Trigonal CaCuBr6 from first principles

CaCuBr6 was built from CaCuF6 (R-3) by replacing F by Br.

PBEsol: plane-wave DFT (VASP), gave the structure

Computing times, on virtual CPUs of a shared Intel Xeon server
Method | k-points | One run
PBEsol (VASP) | 8×8×8 | not given
r2SCAN (GPAW) | 8×8×8 | 6.5 min on 8 CPUs
PBEsol+DMFT (w2dynamics) | 6×6×6 | not given
One run is the wall time to compute the 8-atom cell from scratch, at fixed geometry with those k-points, plus any analysis of its bands, orbitals and charges, which differs between methods. DMFT's k-points and times are for primitive cells, which can have fewer atoms, and one run covers its bands and all the iterations of its loop.

A machine-learned potential finds that this structure, once disturbed, distorts and gains at least 141 meV per atom. The formation energy's elemental references include the Br2 molecule. The density of states is a broadened average over interpolated bands, and can be 20% or more from the value at the Fermi level itself.

The crystal is trigonal, R-3 (No. 148, hexagonal axes), with a = 6.161 Å, c = 19.458 Å. Its sites are Br 18f (0.3825, 0.0101, 0.0905); Ca 3a (0, 0, 0); Cu 3b (0, 0, 1/2).

Property | PBEsol
Formation energy (eV/atom) | −0.837
Volume per atom (Å³) | 26.65
Density of states at E_F (states/eV per atom) | 1.13

It has no band gap in PBEsol, and the states at the Fermi level are mainly Br p and Cu d. The hybrid HSE06 in the program VASP has no result, as it failed a test of convergence. The machine-learned potential SevenNet-0 has no result, as it relaxes the crystal to another structure. Dynamical mean-field theory (PBEsol+DMFT in w2dynamics; U = 9.4 eV and J = 0.98 eV on Cu d; a static U of 3 eV on Br p) describes the paramagnet at 600 K. Such results depend on U and J, and some true Mott insulators stay metals. The paramagnet is a Fermi liquid. It has a mass enhancement of 1.0 and no large unscreened d moment.